Crystal record: La4PdZn (P4/mcc)

The starting structure is a calculated one from the Alexandria database (agm005869544).

We optimised the atoms and lattice with plane-wave PBEsol in our DFT code, keeping the symmetry. We then ran the hybrid HSE06 (our DFT code) and r2SCAN (VASP) on the result. For comparison we relaxed it with the machine-learned potential PET-OMAD-S.

Computing times, on virtual CPUs of a shared Intel Xeon server
Method | k-points | One run
PBEsol (our DFT code) | 5×5×6 | 1.8 min on 1 CPU
r2SCAN (VASP) | 5×5×6 | not given
HSE06 (our DFT code) | 5×5×6 | 2.1 min on 8 CPUs
PET-OMAD-S | n/a | under 1 s on 1 CPU
One run is the wall time to compute the 12-atom cell from scratch, at fixed geometry with those k-points, plus any analysis of its bands, orbitals and charges, which differs between methods.

HSE06 tends to make a metal's bands too wide and its moments too large, so a GGA is often nearer to measurement. The density of states is a broadened average over interpolated bands, and can be 20% or more from the value at the Fermi level itself.

Property | Method and value
Formation energy (eV/atom) | PBEsol gives −0.307, PET-OMAD-S gives −0.374
Volume per atom (Å³) | PBEsol gives 27.54, PET-OMAD-S gives 28.75
Bulk modulus (GPa) | PBEsol gives 43, PET-OMAD-S gives 40
Density of states within 0.4 eV of E_F (states/eV per atom) | PBEsol gives 1.34, HSE06 gives 0.99, r2SCAN gives 1.20
Shear modulus (GPa) | PBEsol gives 10, PET-OMAD-S gives 10
Debye temperature from elasticity (K) | PBEsol gives 131, PET-OMAD-S gives 133

It has no band gap in PBEsol, and the states at the Fermi level are mainly La d. It has none in HSE06 either.

At 0 K, PBEsol finds no imaginary vibration at the zone centre.

The crystal is tetragonal (P4/mcc). Its primitive cell in fractional coordinates:
a, b, c = 7.393, 7.393, 6.047 Å; α, β, γ = 90°, 90°, 90°
Zn 0.5 0.5 0.25
Zn 0.5 0.5 0.75
Pd 0 0 0.25
Pd 0 0 0.75
La 0.1592 0.3299 0
La 0.8408 0.6701 0
La 0.6701 0.1592 0
La 0.3299 0.8408 0
La 0.1592 0.6701 0.5
La 0.8408 0.3299 0.5
La 0.6701 0.8408 0.5
La 0.3299 0.1592 0.5